Orthorhombic Ag2TlVF7 from first principles

The starting structure is that of Na2NiGaF7 (Imma), with Ni replaced by V, Na replaced by Ag, and Ga replaced by Tl.

VASP relaxed the atoms and the lattice in PBE+U, with PBE PAW potentials (F, V_pv, Ag, Tl_d), a 520 eV cutoff, Gaussian smearing of 0.05 eV, U = 3.25 eV on V d and 4×4×4 k-points along the computed cell's own vectors. r2SCAN was run once at that geometry, with no U, from the same starting spins. The spins are collinear and spin–orbit coupling is left out, so no moment has an orbital part. An atom's moment is the part within a sphere round it, so the atoms' moments needn't add up to the cell's. In a test, such moments on V to Ni lay typically 0.2 to 0.4 μB from measured ordered moments. In a test, a search of spin orders like the one below ended with antiparallel spins for three in four known antiferromagnets, and with parallel ones for seven in eight ferromagnets.

Computing times, on virtual CPUs of a shared Intel Xeon server
Method | k-points | Work | Runs | Total CPU time
PBE+U (VASP) | 4×4×4 | 1 cell of 22 atoms, relaxed | 5 | 12 h
r2SCAN (VASP) | 4×4×4 | 1 cell of 22 atoms, fixed geometry | 1 | 22 h
A total includes any relaxation, mostly from another method's geometry, and further runs for band edges, spin states, other properties or references, whose cells and meshes can differ.

A machine-learned potential finds that the relaxed structure, once disturbed, distorts and gains about 8 meV per atom or more. The atoms moved far, or the cell changed much in shape, as it relaxed. So its bonds may not be those of the starting structure. In a metal, r2SCAN tends to overstate moments. The PBE+U formation energy is against the pure elements, each relaxed by the same method but with no U on V. It includes the fitted corrections of Wang et al. (2021) that the Materials Project uses: −0.462 eV for each F and −1.700 eV for each V. In a test on known compounds, such values lay typically 0.05 eV per atom from measured enthalpies, and over 0.18 in one case of ten. It doesn't show whether the crystal is stable against other compounds.

The crystal is orthorhombic, Imma (No. 74), with a = 7.633 Å, b = 11.816 Å, c = 8.347 Å. These and the sites are of the conventional cell, and the computed one has 22 atoms.

Element | Site | Position | Spin moment in PBE+U (μB) | Spin moment in r2SCAN (μB)
F | 4e | 0, 1/4, 0.3068 | 0.00 | 0.00
F | 8h | 0, 0.6325, 0.2323 | 0.00 | −0.06
F | 16j | 0.2169, 0.1359, 0.0954 | −0.02 | −0.01
V | 4c | 1/4, 1/4, 1/4 | 1.37 | 1.32
Ag | 4d | 1/4, 1/4, 3/4 | 0.02 | −0.19
Ag | 4a | 0, 0, 0 | −0.05 | −0.04
Tl | 4b | 0, 0, 1/2 | −0.01 | 0.00

Property | Method and value
Net spin moment of the 22-atom cell | PBE+U gives 2.66 μB, r2SCAN gives 2.00 μB
Formation energy | PBE+U gives −2.202 eV/atom
Volume | PBE+U gives 17.11 Å³ per atom

In PBE+U the state given has parallel spins, and no gap or one of under 0.1 eV. Its spins started with sizes of 3 μB on V. The crystal was first relaxed from a start with parallel spins, and one other pattern of signs was then tried at that geometry. The first state is the one given. The other had antiparallel spins that cancel, and lay 32 meV per atom of V above it. An order that wasn't tried may lie lower. The relaxation kept the symmetry of the atoms and their starting spins. Any distortions of under 0.02 Å were then averaged out. r2SCAN reached another spin state than PBE+U did.